Relaxed structures: SnO

In SnO, every Sn atom was replaced by Mg, Cu or Ge. Each began in the structure of SnO, and the atoms and the lattice relaxed within its symmetry.

SnO (Cmce), unstable to distortion according to a learned potential, relaxed in rev-vdW-DF2 (VASP):
{"group": "Cmce", "cell": {"a": 4.6, "b": 5.158, "c": 12.131}, "sites": [["O", "8f", 0, 0.2245, 0.9373], ["Sn", "8f", 0, 0.187, 0.1148]]}

CuO (Cmce), unstable to distortion according to a learned potential, relaxed in rev-vdW-DF2 (VASP):
{"group": "Cmce", "cell": {"a": 3.92, "b": 5.296, "c": 7.916}, "sites": [["Cu", "8f", 0, 0.2305, 0.1258], ["O", "8f", 0, 0.2163, 0.8744]]}

GeO (Cmce), unstable to distortion according to a learned potential, relaxed in rev-vdW-DF2 (VASP):
{"group": "Cmce", "cell": {"a": 4.497, "b": 4.779, "c": 11.209}, "sites": [["Ge", "8f", 0, 0.1784, 0.1102], ["O", "8f", 0, 0.2245, 0.9369]]}

GeO (Cmce), unstable to distortion according to a learned potential, relaxed in LDA (SIESTA):
{"group": "Cmce", "cell": {"a": 4.406, "b": 4.584, "c": 10.79}, "sites": [["Ge", "8f", 0, 0.1923, 0.1153], ["O", "8f", 0, 0.2362, 0.9345]]}

CuO (Cmce), held on the lattice of SnO, spin-polarized, relaxed in rev-vdW-DF2 (VASP):
{"group": "Cmce", "cell": {"a": 4.6, "b": 5.156, "c": 12.127}, "sites": [["Cu", "8f", 0, 0.1681, 0.076], ["O", "8f", 0, 0.2065, 0.9151]]}

CuO (Cmce), held on the lattice of SnO, spin-polarized, relaxed in LDA (SIESTA) (doubtful):
{"group": "Cmce", "cell": {"a": 4.693, "b": 4.692, "c": 11.846}, "sites": [["Cu", "8f", 0, 0.1856, 0.077], ["O", "8f", 0, 0.2286, 0.9168]]}
